Crystal record: HfAlS2 (R-3m)

HfAlS2 was derived from HfInSe2 (C2/m) by replacing Se by S, then replacing In by Al.

r2SCAN: meta-GGA DFT (VASP), gave the structure
HSE06: hybrid DFT (VASP), at the r2SCAN geometry
PBEsol: plane-wave DFT (VASP), relaxed for itself

Computing times, on virtual CPUs of a shared Intel Xeon server
Method | k-points | One run
r2SCAN (VASP) | 12×12×12 | 3.7 min on 1 CPU
PBEsol (VASP) | 12×12×12 | 70 s on 1 CPU
MS1 (VASP) | 12×12×12 | 3.8 min on 1 CPU
HSE06 (VASP) | 10×10×10 | 10 min on 16 CPUs
RPA@r2SCAN (VASP) | n/a | 32 min on 8 CPUs
One run is the wall time to compute the 4-atom cell from scratch, at fixed geometry with those k-points, plus any analysis of its bands, orbitals and charges, which differs between methods. HSE06 (VASP) takes its exact exchange from every second k-point along each axis. The RPA's time for a cell covers about twenty starts of its program, on the primitive cell and several k-meshes, which count as one run.

A machine-learned potential finds that this structure, once disturbed, distorts and gains at least 92 meV per atom. The formation energy's elemental references include the S8 molecule. HSE06 tends to make a metal's bands too wide and its moments too large, so a GGA is often nearer to measurement. The density of states is a broadened average over interpolated bands, and can be 20% or more from the value at the Fermi level itself.

The crystal is trigonal (R-3m). Its primitive cell in POSCAR format:
HfAlS2
1.0
2.9898 -1.7262 -0.0213
2.9898 1.7262 -0.0213
-1.9357 0 8.0894
S Al Hf
2 1 1
Direct
0.1028 0.1028 0.3085
0.8972 0.8972 0.6915
0 0 0
0.5 0.5 0.5

At 0 K, PBEsol finds no imaginary vibration at the zone centre, though the machine-learned potential MACE-MPA-0 finds it unstable, with imaginary vibration in a supercell of 64 atoms (down to 132i cm⁻¹). The RPA's numerical error is about 5 meV per atom in a crystal with a clear gap and 15 in one without, or at times three times that, so it doesn't resolve smaller differences. In RPA@r2SCAN (VASP), at the r2SCAN geometry, this crystal's formation energy from the elements is −1.151 eV/atom.

Property | r2SCAN | HSE06 | PBEsol
Formation energy (eV/atom) | −1.102 | n/a | −1.030
Volume per atom (Å³) | 20.84 | n/a | 19.81
Bulk modulus (GPa) | 37 | n/a | 48
Density of states at E_F (states/eV per atom) | 0.39 | 0.33 | 0.40
Shear modulus (GPa) | 36 | n/a | 38
Debye temperature from elasticity (K) | 309 | n/a | 314

It has no band gap in r2SCAN, and the states at the Fermi level are mainly Hf d. It has none in HSE06 either.